Relaxed structures from a DFT study of Li on Si's site in SiC (F-43m); neutral

They can include metastable forms, forms that only their symmetry keeps from distorting, and reference structures, such as a clean host or a free molecule. Many lattices were held, and may come from another functional.

A supercell with the defect (32 C, 1 Li and 31 Si atoms, net moment 3 μB), relaxed in r2SCAN:
64
Lattice="0 8.7081 0 -8.7081 0 0 0 0 8.7081" pbc="T T T"
Si -4.354 0 0
Li 0.001 0.001 0
Si -2.184 2.185 0.01
Si -4.354 4.354 0
Si 0 4.354 0
Si -6.523 6.524 0.01
C -3.269 1.091 1.091
C -5.433 3.275 1.091
C -1.091 3.27 1.091
C -7.617 5.439 1.091
C -3.274 5.434 1.091
C -5.438 7.617 1.091
C -7.506 1.202 1.202
C -1.202 7.506 1.202
Si -2.184 0.01 2.185
Si -4.356 2.179 2.179
Si -0.01 2.185 2.185
Si -6.529 4.352 2.179
Si -2.178 4.356 2.179
Si -8.698 6.524 2.185
Si -4.352 6.53 2.179
Si -6.523 8.698 2.185
C -5.433 1.091 3.275
C -1.091 1.091 3.27
C -7.617 3.275 3.275
C -3.266 3.267 3.267
C -5.441 5.442 3.267
C -1.09 5.434 3.275
C -7.617 7.617 3.27
C -3.274 7.618 3.275
Si -4.354 0 4.354
Si 0 0 4.354
Si -6.529 2.179 4.352
Si -2.178 2.179 4.356
Si -4.354 4.354 4.354
Si 0 4.354 4.354
Si -6.529 6.53 4.356
Si -2.178 6.53 4.352
C -7.617 1.091 5.439
C -3.274 1.091 5.434
C -5.441 3.267 5.442
C -1.09 3.275 5.434
C -7.617 5.434 5.434
C -3.266 5.442 5.442
C -5.433 7.618 5.434
C -1.091 7.617 5.439
Si -6.523 0.01 6.524
Si -8.698 2.185 6.524
Si -4.352 2.179 6.53
Si -6.529 4.356 6.53
Si -2.178 4.352 6.53
Si -4.356 6.53 6.53
Si -0.01 6.524 6.524
Si -2.184 8.698 6.524
C -1.202 1.202 7.506
C -7.506 7.506 7.506
C -5.438 1.091 7.617
C -7.617 3.27 7.617
C -3.274 3.275 7.618
C -5.433 5.434 7.618
C -1.091 5.439 7.617
C -3.269 7.617 7.617
Si -6.523 2.185 8.698
Si -2.184 6.524 8.698

A supercell with the defect (108 C, 1 Li and 107 Si atoms, net moment 3 μB), relaxed in r2SCAN:
216
Lattice="0 13.0622 0 -13.0622 0 0 0 0 13.0622" pbc="T T T"
Si -8.709 0 0
Si -4.353 0 0
Si -6.531 2.178 0
Si -2.184 2.185 0.009
Si -4.36 4.361 0.003
Si 0 4.353 0
Si -10.884 6.531 0
Si -6.531 6.531 0.001
Si -2.177 6.531 0
Si -8.701 8.702 0.003
Si 0 8.709 0
Si -10.877 10.878 0.009
Si -6.531 10.885 0
Li -0.004 13.058 0.004
C -7.62 1.089 1.089
C -3.271 1.092 1.092
C -9.783 3.279 1.088
C -5.445 3.268 1.09
C -1.092 3.27 1.092
C -11.974 5.442 1.089
C -7.616 5.446 1.089
C -3.268 5.445 1.09
C -9.795 7.617 1.09
C -5.445 7.617 1.089
C -1.089 7.62 1.089
C -11.97 9.792 1.092
C -7.617 9.795 1.09
C -3.279 9.783 1.09
C -9.792 11.97 1.092
C -5.442 11.974 1.089
C -11.861 1.201 1.202
C -1.213 11.849 1.213
Si -6.531 0 2.177
Si -2.19 0.013 2.19
Si -8.707 2.179 2.177
Si -4.358 2.18 2.18
Si -0.009 2.185 2.184
Si -10.883 4.356 2.177
Si -6.532 4.356 2.178
Si -2.179 4.358 2.179
Si -8.706 6.531 2.178
Si -4.355 6.532 2.178
Si 0 6.531 2.177
Si -10.882 8.704 2.18
Si -6.53 8.707 2.178
Si -2.178 8.706 2.178
Si -13.049 10.872 2.19
Si -8.704 10.883 2.179
Si -4.356 10.884 2.178
Si -10.877 13.053 2.184
C -9.783 1.089 3.279
C -5.445 1.09 3.268
C -1.092 1.092 3.271
C -11.973 3.279 3.279
C -7.619 3.267 3.267
C -3.267 3.268 3.267
C -9.795 5.444 3.267
C -5.443 5.443 3.267
C -1.09 5.445 3.268
C -11.972 7.617 3.268
C -7.619 7.619 3.267
C -3.267 7.619 3.267
C -9.795 9.795 3.267
C -5.443 9.795 3.267
C -1.09 9.783 3.279
C -11.97 11.97 3.271
C -7.617 11.972 3.268
C -3.279 11.973 3.279
Si -4.361 0.003 4.361
Si 0 0 4.353
Si -10.884 2.178 4.355
Si -6.531 2.179 4.355
Si -2.18 2.18 4.358
Si -8.707 4.355 4.354
Si -4.355 4.356 4.355
Si -0.003 4.361 4.36
Si -10.883 6.531 4.355
Si -6.531 6.531 4.355
Si -2.178 6.532 4.355
Si -13.059 8.701 4.361
Si -8.706 8.707 4.355
Si -4.354 8.708 4.354
Si -10.882 10.883 4.358
Si -6.53 10.884 4.355
Si -2.178 10.884 4.356
Si -8.701 13.06 4.36
C -11.974 1.089 5.442
C -7.617 1.09 5.446
C -3.268 1.09 5.445
C -9.795 3.267 5.443
C -5.443 3.267 5.443
C -1.09 3.268 5.445
C -11.972 5.446 5.446
C -7.619 5.443 5.443
C -3.267 5.443 5.443
C -9.795 7.619 5.443
C -5.443 7.619 5.443
C -1.089 7.617 5.445
C -11.972 9.795 5.445
C -7.619 9.796 5.443
C -3.267 9.795 5.443
C -9.795 11.972 5.445
C -5.445 11.973 5.445
C -1.089 11.974 5.442
Si -10.884 0 6.531
Si -6.531 -0.001 6.531
Si -2.177 0 6.531
Si -8.707 2.179 6.531
Si -4.355 2.179 6.531
Si 0 2.178 6.531
Si -10.883 4.355 6.531
Si -6.531 4.355 6.531
Si -2.178 4.356 6.532
Si -8.707 6.531 6.531
Si -4.355 6.531 6.531
Si -0.001 6.531 6.531
Si -10.883 8.707 6.531
Si -6.531 8.708 6.531
Si -2.178 8.707 6.53
Si -8.706 10.884 6.532
Si -4.355 10.884 6.53
Si 0 10.885 6.531
C -9.795 1.09 7.617
C -5.446 1.09 7.617
C -1.089 1.089 7.62
C -11.972 3.268 7.617
C -7.619 3.267 7.619
C -3.267 3.267 7.619
C -9.795 5.443 7.619
C -5.443 5.443 7.619
C -1.089 5.446 7.616
C -11.972 7.617 7.617
C -7.619 7.619 7.619
C -3.267 7.619 7.619
C -9.795 9.795 7.619
C -5.443 9.796 7.619
C -1.09 9.795 7.617
C -11.974 11.974 7.62
C -7.616 11.973 7.616
C -3.268 11.972 7.617
Si -8.701 0.002 8.701
Si 0 0 8.709
Si -10.883 2.179 8.705
Si -6.531 2.179 8.707
Si -2.177 2.179 8.707
Si -13.06 4.361 8.701
Si -8.707 4.355 8.707
Si -4.354 4.355 8.707
Si -10.883 6.532 8.707
Si -6.531 6.531 8.707
Si -2.178 6.531 8.706
Si -8.707 8.708 8.707
Si -4.355 8.707 8.706
Si -0.003 8.702 8.701
Si -10.883 10.885 8.707
Si -6.532 10.884 8.706
Si -2.179 10.883 8.704
Si -4.36 13.06 8.701
C -11.971 1.091 9.793
C -7.617 1.09 9.795
C -3.279 1.089 9.783
C -9.795 3.267 9.795
C -5.443 3.267 9.795
C -1.088 3.279 9.783
C -11.972 5.445 9.795
C -7.619 5.443 9.795
C -3.267 5.444 9.795
C -9.795 7.619 9.795
C -5.443 7.619 9.795
C -1.09 7.617 9.795
C -11.973 9.784 9.783
C -7.619 9.795 9.795
C -3.267 9.795 9.795
C -9.783 11.974 9.783
C -5.445 11.972 9.795
C -1.092 11.97 9.792
Si -10.877 0.008 10.877
Si -6.531 0 10.884
Si -13.055 2.185 10.877
Si -8.705 2.179 10.883
Si -4.355 2.178 10.884
Si -10.883 4.357 10.883
Si -6.531 4.355 10.883
Si -2.177 4.356 10.883
Si -8.707 6.532 10.883
Si -4.355 6.531 10.883
Si 0 6.531 10.884
Si -10.884 8.707 10.884
Si -6.531 8.707 10.883
Si -2.18 8.704 10.882
Si -8.707 10.885 10.883
Si -4.358 10.883 10.882
Si -0.009 10.878 10.877
Si -2.184 13.053 10.877
C -1.202 1.201 11.861
C -11.861 11.86 11.861
C -9.793 1.091 11.971
C -5.442 1.089 11.974
C -11.971 3.27 11.971
C -7.617 3.268 11.972
C -3.279 3.279 11.973
C -9.795 5.445 11.972
C -5.446 5.446 11.972
C -1.089 5.442 11.974
C -11.974 7.62 11.974
C -7.617 7.617 11.972
C -3.268 7.617 11.972
C -9.783 9.784 11.973
C -5.445 9.795 11.972
C -1.092 9.792 11.97
C -7.62 11.974 11.974
C -3.271 11.97 11.97
Si -2.19 10.872 13.049
Si -10.877 2.185 13.055
Si -8.701 4.361 13.06
Si -4.361 8.701 13.059

A supercell with the defect (32 C, 1 Li and 31 Si atoms, net moment 3 μB), relaxed in HSE06 with r2SCAN's correction to the forces for the k-mesh:
64
Lattice="0 8.6873 0 -8.6873 0 0 0 0 8.6873" pbc="T T T"
Li 0 0 0.001
Si -2.18 2.182 0.011
Si -6.506 6.508 0.011
C -3.263 1.088 1.09
C -5.422 3.265 1.088
C -1.09 3.261 1.09
C -7.6 5.425 1.09
C -3.267 5.42 1.088
C -5.426 7.598 1.09
C -7.49 1.197 1.199
C -1.199 7.488 1.199
Si -2.18 0.012 2.18
Si -4.345 2.174 2.173
Si -0.011 2.182 2.18
Si -6.513 4.342 2.173
Si -2.173 4.347 2.173
Si -8.676 6.507 2.18
Si -4.341 6.514 2.173
Si -6.506 8.677 2.18
C -5.422 1.087 3.267
C -1.09 1.088 3.263
C -7.601 3.265 3.267
C -3.26 3.257 3.26
C -5.43 5.428 3.26
C -1.088 5.42 3.267
C -7.6 7.598 3.263
C -3.267 7.599 3.267
Si -8.686 0.001 4.343
Si -4.343 0.001 4.343
Si -6.513 2.175 4.34
Si -2.173 2.174 4.345
Si -8.686 4.345 4.343
Si -4.343 4.345 4.343
Si -6.513 6.515 4.345
Si -2.173 6.514 4.341
C -7.599 1.088 5.426
C -3.267 1.087 5.422
C -5.43 3.258 5.43
C -1.088 3.265 5.422
C -7.601 5.42 5.422
C -3.259 5.428 5.43
C -5.422 7.599 5.422
C -1.09 7.598 5.426
Si -6.505 0.013 6.505
Si -8.675 2.182 6.505
Si -4.34 2.175 6.513
Si -6.513 4.347 6.513
Si -2.173 4.342 6.513
Si -4.345 6.515 6.513
Si -0.011 6.508 6.506
Si -2.18 8.677 6.506
C -1.198 1.197 7.49
C -7.49 7.489 7.49
C -5.426 1.088 7.599
C -7.599 3.261 7.599
C -3.267 3.265 7.601
C -5.422 5.42 7.601
C -1.09 5.424 7.6
C -3.263 7.598 7.6
Si -4.343 0.001 8.686
Si -6.505 2.182 8.675
Si -8.686 4.345 8.686
Si -4.343 4.345 8.686
Si -2.18 6.507 8.676

A supercell with the defect (32 C, 1 Li and 31 Si atoms, net moment 3 μB), relaxed in PBEsol with r2SCAN's correction to the forces for the k-mesh:
64
Lattice="0 8.7165 0 -8.7165 0 0 0 0 8.7165" pbc="T T T"
Si -4.358 0 0
Si -2.187 2.186 0.011
Si -4.357 4.36 0.001
Si 0 4.358 0
Si -6.531 6.529 0.011
C -3.276 1.09 1.094
C -5.44 3.276 1.094
C -1.094 3.271 1.094
C -7.626 5.441 1.094
C -3.277 5.439 1.092
C -5.445 7.623 1.094
C -7.515 1.202 1.207
C -1.189 7.528 1.189
Si -2.178 0.008 2.178
Si -4.36 2.18 2.18
Si -0.011 2.186 2.187
Si -6.536 4.357 2.18
Si -2.179 4.363 2.179
Si -8.708 6.539 2.178
Si -4.354 6.537 2.179
Si -6.531 8.706 2.187
C -5.44 1.09 3.28
C -1.094 1.09 3.276
C -7.626 3.277 3.28
C -3.271 3.269 3.271
C -5.448 5.446 3.271
C -1.092 5.439 3.277
C -7.626 7.622 3.276
C -3.277 7.624 3.277
Si 0 0 4.358
Si -6.536 2.18 4.356
Si -2.18 2.18 4.36
Si -4.358 4.359 4.358
Si -0.001 4.36 4.357
Si -6.536 6.536 4.36
Si -2.179 6.537 4.354
Si -4.357 8.716 4.357
C -7.626 1.09 5.445
C -3.28 1.09 5.44
C -5.449 3.268 5.449
C -1.094 3.276 5.44
C -7.626 5.436 5.44
C -3.271 5.446 5.448
C -5.44 7.623 5.44
C -1.094 7.623 5.445
Si -6.531 0.01 6.531
Si -8.706 2.186 6.531
Si -4.356 2.18 6.536
Si -6.536 4.361 6.536
Si -2.18 4.356 6.536
Si -4.36 6.536 6.536
Si -0.011 6.529 6.531
Si -2.187 8.706 6.531
C -1.207 1.201 7.515
C -7.515 7.509 7.515
C -5.445 1.09 7.626
C -7.626 3.271 7.626
C -3.28 3.277 7.626
C -5.44 5.436 7.626
C -1.094 5.441 7.626
C -3.276 7.622 7.626
Li -8.698 0.019 8.698
Si -6.531 2.186 8.706
Si -2.178 6.539 8.708
